Relaxed structures: TiWCo4

In TiWCo4, every Ti atom was replaced by Al, Nb, Mo or Ta. Each began in the structure of TiWCo4, and the atoms and the lattice relaxed within its symmetry.

TaWCo4 (F-43m), spin-polarized, relaxed in PBEsol (VASP):
{"group": "F-43m", "cell": {"a": 6.585}, "sites": [["Co", "16e", 0.1247, 0.1247, 0.6247], ["Ta", "4a", 0, 0, 0], ["W", "4c", 0.25, 0.25, 0.25]]}
